Relaxed structures: MgB4

In MgB4, one Mg atom in 8 was replaced by Be or Lu. All runs used one cell of 40 atoms, in which the atoms and the lattice relaxed.

MgB4 (Pnma), relaxed in HISS:
{"group": "Pnma", "cell": {"a": 5.431, "b": 4.352, "c": 7.4}, "sites": [["B", "4c", 0.0548, 0.75, 0.6468], ["B", "4c", 0.2237, 0.75, 0.8461], ["B", "8d", 0.1319, 0.5578, 0.4368], ["Mg", "4c", 0.0479, 0.75, 0.1379]]}

Be substituting for Mg in MgB4 (Pnma), 1 in 8, relaxed in r2SCAN:
40
Lattice="-5.5063 4.3793 -0.0022 5.5063 4.3793 0.0022 -0.003 -4.3793 -7.2716" pbc="T T T"
B 2.024 -1.938 -6.816
B -3.482 -0.252 -6.818
B 2.009 -0.254 -6.831
B 2.009 2.444 -6.831
Mg -0.194 -1.11 -6.26
Mg -0.194 3.3 -6.26
B -4.306 1.095 -6.197
B 1.187 1.095 -6.186
B 3.013 1.095 -6.218
B -2.504 1.095 -6.129
B 0.233 1.095 -4.704
B 3.981 1.095 -4.741
B 0.28 5.474 -4.73
B -1.621 1.095 -4.583
Mg -2.93 3.254 -4.643
Mg 2.577 3.315 -4.64
B -0.716 -0.265 -4.053
B 4.788 2.441 -4.078
B -0.716 2.455 -4.053
B -0.718 4.128 -4.08
B 0.753 0.25 -3.192
B -4.715 1.932 -3.185
B 0.753 1.94 -3.192
B 0.792 4.637 -3.183
Be -2.837 1.095 -2.768
Mg 2.975 1.095 -2.593
B -0.231 -1.118 -2.531
B -3.933 3.299 -2.538
B -0.231 3.308 -2.531
B 1.573 3.269 -2.536
B 2.501 3.244 -1.09
B -3.006 3.325 -1.092
B -1.204 3.288 -1.092
B 4.303 3.281 -1.09
Mg 0.12 1.095 -1.041
Mg 0.229 5.474 -1.013
B -2.083 1.93 -0.56
B 3.424 4.639 -0.558
B -1.982 4.63 -0.398
B -1.982 6.318 -0.398

Be substituting for Mg in MgB4 (Pnma), 1 in 8, relaxed in PBEsol:
40
Lattice="-5.4697 4.3793 -0.0028 5.4697 4.3793 0.0028 -0.0038 -4.3793 -7.2725" pbc="T T T"
B 2.008 -1.939 -6.817
B -3.462 -0.251 -6.82
B 1.992 -0.253 -6.836
B 1.992 2.443 -6.836
Mg -0.217 -1.11 -6.26
Mg -0.217 3.299 -6.26
B -4.279 1.095 -6.189
B 1.179 1.095 -6.178
B 2.999 1.095 -6.23
B -2.484 1.095 -6.133
B 3.954 1.095 -4.752
B 0.231 1.095 -4.7
B 0.282 5.474 -4.724
B -1.612 1.095 -4.591
Mg -2.933 3.259 -4.644
Mg 2.536 3.31 -4.642
B 4.754 2.44 -4.076
B -0.716 4.129 -4.079
B -0.719 -0.263 -4.047
B -0.719 2.453 -4.047
B 0.749 0.249 -3.193
B -4.68 1.932 -3.189
B 0.749 1.94 -3.193
B 0.79 4.637 -3.187
Be -2.795 1.095 -2.755
Mg 2.978 1.095 -2.595
B -0.231 -1.119 -2.537
B -3.905 3.298 -2.534
B -0.231 3.309 -2.537
B 1.565 3.271 -2.531
B 2.48 3.242 -1.084
B -2.989 3.327 -1.087
B -1.194 3.288 -1.101
B 4.275 3.281 -1.098
Mg 0.143 1.095 -1.037
Mg 0.25 5.474 -1.013
B -2.069 1.93 -0.566
B 3.401 4.639 -0.563
B -1.964 4.629 -0.394
B -1.964 6.319 -0.394

Be substituting for Mg in MgB4 (Pnma), 1 in 8, relaxed in HISS:
40
Lattice="-5.4507 4.3516 -0.0034 5.4507 4.3516 0.0034 -0.0046 -4.3516 -7.2728" pbc="T T T"
B 2.003 -1.927 -6.817
B 1.99 -0.252 -6.832
B -3.447 -0.249 -6.82
B 1.99 2.427 -6.832
Mg -0.22 -1.105 -6.265
Mg -0.22 3.281 -6.265
B -4.254 1.088 -6.187
B 1.183 1.088 -6.176
B 2.993 1.088 -6.223
B -2.468 1.088 -6.138
B 0.24 1.088 -4.698
B 3.949 1.088 -4.749
B 0.288 5.439 -4.724
B -1.593 1.088 -4.602
Mg -2.927 3.239 -4.644
Mg 2.524 3.288 -4.641
B -0.71 -0.262 -4.05
B -0.71 2.438 -4.05
B 4.742 2.424 -4.077
B -0.709 4.103 -4.081
B 0.744 0.246 -3.192
B -4.674 1.92 -3.186
B 0.744 1.93 -3.192
B 0.776 4.607 -3.182
Be -2.788 1.088 -2.782
Mg 2.971 1.088 -2.596
B -0.24 -1.111 -2.536
B -3.901 3.275 -2.531
B -0.24 3.287 -2.536
B 1.55 3.252 -2.528
B 2.464 3.226 -1.084
B -2.987 3.301 -1.087
B -1.2 3.268 -1.102
B 4.25 3.259 -1.098
Mg 0.143 1.088 -1.037
Mg 0.253 5.439 -1.008
B -2.06 1.92 -0.556
B 3.39 4.608 -0.552
B -1.966 4.6 -0.401
B -1.966 6.279 -0.401

Be substituting for Mg in MgB4 (Pnma), 1 in 8, relaxed in HSE06:
40
Lattice="-5.4721 4.3716 -0.0031 5.4721 4.3716 0.0031 -0.0042 -4.3716 -7.2826" pbc="T T T"
B 2.011 -1.936 -6.826
B -3.461 -0.25 -6.829
B 1.996 -0.253 -6.842
B 1.996 2.439 -6.842
Mg -0.216 -1.109 -6.273
Mg -0.216 3.295 -6.273
B -4.275 1.093 -6.197
B 1.184 1.093 -6.186
B 3.002 1.093 -6.233
B -2.482 1.093 -6.143
B 3.961 1.093 -4.755
B 0.237 1.093 -4.706
B 0.286 5.465 -4.731
B -1.605 1.093 -4.602
Mg -2.934 3.253 -4.649
Mg 2.538 3.304 -4.646
B -0.714 -0.263 -4.056
B -0.714 2.449 -4.056
B 4.759 2.436 -4.083
B -0.713 4.122 -4.086
B 0.748 0.248 -3.196
B -4.688 1.929 -3.19
B 0.748 1.938 -3.196
B 0.784 4.629 -3.187
Be -2.8 1.093 -2.777
Mg 2.979 1.093 -2.6
B -0.237 -1.116 -2.539
B -3.913 3.291 -2.536
B -0.237 3.302 -2.539
B 1.559 3.266 -2.533
B 2.477 3.239 -1.087
B -2.995 3.318 -1.09
B -1.201 3.283 -1.102
B 4.271 3.275 -1.099
Mg 0.141 1.093 -1.037
Mg 0.25 5.465 -1.011
B -2.069 1.928 -0.561
B 3.403 4.63 -0.558
B -1.97 4.621 -0.4
B -1.97 6.308 -0.4

Lu substituting for Mg in MgB4 (Pnma), 1 in 8, relaxed in r2SCAN:
40
Lattice="-5.3976 4.3825 0.006 5.3976 4.3825 -0.006 0.0084 -4.3825 -7.5657" pbc="T T T"
B 2.002 -1.929 -7.069
B -3.395 -0.263 -7.063
B 2.003 -0.261 -7.066
B 2.003 2.452 -7.066
Mg -0.284 -1.099 -6.534
B -2.357 1.096 -6.506
Mg -0.284 3.291 -6.534
B -4.17 1.096 -6.371
B 1.231 1.096 -6.379
B 3.03 1.096 -6.448
B -1.447 1.096 -5.031
B 3.904 1.096 -4.956
B 0.348 1.096 -4.891
B 0.327 5.478 -4.871
Mg 2.402 3.21 -4.839
Mg -2.995 3.364 -4.833
B -0.702 -0.261 -4.308
B 4.687 2.447 -4.292
B -0.702 2.453 -4.308
B -0.711 4.127 -4.286
B 0.711 0.262 -3.287
B 0.711 1.929 -3.287
B 0.653 4.648 -3.266
B 0.653 6.308 -3.266
Mg 3.015 1.096 -2.765
B -0.342 -1.068 -2.706
Lu -2.368 1.096 -2.716
B -0.342 3.259 -2.706
B -3.908 3.272 -2.605
B 1.489 3.301 -2.611
B -1.215 3.268 -1.185
B 4.182 3.306 -1.191
B -3.032 3.255 -1.08
B 2.366 3.319 -1.086
Mg 0.378 1.096 -1.021
Mg 0.245 5.478 -1.007
B -2.014 4.639 -0.529
B -2.014 6.317 -0.529
B -1.944 1.936 -0.411
B 3.454 4.638 -0.417

Lu substituting for Mg in MgB4 (Pnma), 1 in 8, relaxed in PBEsol:
40
Lattice="-5.3389 4.3809 0.0051 5.3389 4.3809 -0.0051 0.0071 -4.3809 -7.5899" pbc="T T T"
B 1.98 -1.929 -7.09
B -3.359 -0.262 -7.085
B 1.981 -0.26 -7.081
B 1.981 2.45 -7.081
Mg -0.315 -1.094 -6.559
Mg -0.315 3.284 -6.559
B -2.316 1.095 -6.542
B 3.011 1.095 -6.48
B -4.12 1.095 -6.38
B 1.222 1.095 -6.381
B -1.432 1.095 -5.054
B 3.866 1.095 -4.987
B 0.358 1.095 -4.888
B 0.339 5.476 -4.876
Mg 2.342 3.232 -4.847
Mg -2.997 3.34 -4.841
B -0.693 -0.259 -4.322
B -0.693 2.449 -4.322
B 4.637 2.445 -4.31
B -0.702 4.126 -4.305
B 0.704 0.26 -3.293
B 0.704 1.93 -3.293
B 0.65 4.644 -3.278
B 0.65 6.308 -3.278
Mg 3.013 1.095 -2.782
B -0.353 -1.07 -2.729
Lu -2.323 1.095 -2.717
B -0.353 3.261 -2.729
B -3.873 3.27 -2.596
B 1.465 3.302 -2.601
B -1.207 3.264 -1.207
B 4.132 3.307 -1.213
B -3.013 3.248 -1.071
B 2.325 3.323 -1.077
Mg 0.404 1.095 -1.022
Mg 0.279 5.476 -1.006
B -1.994 4.636 -0.539
B -1.994 6.316 -0.539
B -1.924 1.936 -0.419
B 3.415 4.636 -0.424

Lu substituting for Mg in MgB4 (Pnma), 1 in 8, relaxed in HSE06:
40
Lattice="-5.3666 4.3768 0.0058 5.3666 4.3768 -0.0058 0.0081 -4.3768 -7.5809" pbc="T T T"
B 1.997 -1.927 -7.08
B -3.37 -0.262 -7.074
B 1.998 -0.26 -7.076
B 1.998 2.449 -7.076
Mg -0.305 -1.096 -6.553
Mg -0.305 3.285 -6.553
B -2.331 1.094 -6.527
B 3.025 1.094 -6.468
B -4.136 1.094 -6.375
B 1.235 1.094 -6.382
B -1.427 1.094 -5.053
B 3.892 1.094 -4.977
B 0.359 1.094 -4.893
B 0.337 5.471 -4.873
Mg 2.366 3.204 -4.844
Mg -3 3.361 -4.838
B -0.692 -0.26 -4.322
B -0.692 2.448 -4.322
B 4.662 2.443 -4.303
B -0.704 4.123 -4.297
B 0.701 0.261 -3.289
B 0.701 1.927 -3.289
B 0.64 4.642 -3.268
B 0.64 6.3 -3.268
Mg 3.021 1.094 -2.776
B -0.352 -1.067 -2.72
Lu -2.339 1.094 -2.724
B -0.352 3.256 -2.72
B -3.898 3.268 -2.599
B 1.469 3.297 -2.605
B -1.218 3.263 -1.199
B 4.149 3.303 -1.205
B -3.026 3.249 -1.075
B 2.341 3.316 -1.081
Mg 0.395 1.094 -1.02
Mg 0.262 5.471 -1.002
B -2.005 4.632 -0.533
B -2.005 6.31 -0.533
B -1.934 1.934 -0.415
B 3.432 4.631 -0.421
